Mg3Zn5S5Te3 (P3m1)

The starting structure is that of ZnS (P6_3mc), with 3/8 of the S replaced by Te and 3/8 of the Zn replaced by Mg in one ordered arrangement.

We optimised the atoms and lattice with plane-wave r2SCAN in our DFT code, keeping the symmetry. We then ran the hybrid HSE06 (VASP) on the result.

Computing times, on virtual CPUs of a shared AMD EPYC server
Method | k-points | One run
r2SCAN (our DFT code) | 7×7×1 | 76 s on 1 CPU
r2SCAN+rVV10+SOC (our DFT code) | 7×7×1 | 42 s on 4 CPUs
TASK (GPAW) | 7×7×1 | not given
M06-2X (VASP) | 4×4×1 | not given
HSE06 (VASP) | 4×4×1 | not given
HSE06 (our DFT code) | 4×4×1 | 1.9 min on 2 CPUs
One run is the wall time to compute the 16-atom cell from scratch, at fixed geometry with those k-points, plus any analysis of its bands, orbitals and charges, which differs between methods.

Spin-orbit coupling is left out of the properties listed below, though the crystal holds Te. The formation energy's elemental references include the S8 molecule. For the thermal conductivity, force constants were fitted to randomly displaced supercells, with k-meshes of their own, for the phonons' Boltzmann equation with three-phonon, four-phonon and isotope scattering. The crystal is perfect, ordered and at its 0 K volume, and conduction and scattering by electrons are left out. With r2SCAN or PBEsol, half of about 90 measured crystals came within a fifth and nine in ten within a factor of 2, not counting the softest and most anharmonic, for which no value is given. A random alloy can conduct several times less than an ordered one, and tens of times less if its masses differ widely. A learned potential lacks long-range dipole forces, and is typically 10 to 25% from DFT.

The crystal is trigonal (P3m1). Its primitive cell in POSCAR format:
Mg3Zn5S5Te3
1.0
4.0827 0 0
-2.0413 3.5357 0
0 0 26.7703
Mg S Zn Te
3 5 5 3
Direct
0.3333 0.6667 0.253
0.6667 0.3333 0.3726
0.6667 0.3333 0.8829
0.3333 0.6667 0.1139
0.6667 0.3333 0.2257
0.3333 0.6667 0.3444
0.6667 0.3333 0.4644
0.3333 0.6667 0.5767
0.3333 0.6667 0.0268
0.6667 0.3333 0.1385
0.3333 0.6667 0.4892
0.6667 0.3333 0.6008
0.3333 0.6667 0.7381
0.6667 0.3333 0.6998
0.3333 0.6667 0.8359
0.6667 0.3333 0.9873

At 0 K, r2SCAN finds no imaginary vibration at the zone centre.

Property | Method and value
Band gap (eV) | r2SCAN gives 0.88, HSE06 gives 1.36
Formation energy (eV/atom) | r2SCAN gives −0.985
Volume per atom (Å³) | r2SCAN gives 24.15
Mean lattice thermal conductivity at 300 K (W/(m K)) | r2SCAN gives 5.21

In r2SCAN the gap is direct; the valence edge is mainly Te p; the conduction edge is mainly Zn s and S s. M06-2X typically makes a semiconductor's gap 2.3 eV too wide. The hybrid M06-2X in the program VASP disagrees on the band gap, giving 3.75 eV. Local-orbital PBEsol in the program CP2K disagrees on the band gap, giving 0.23 eV.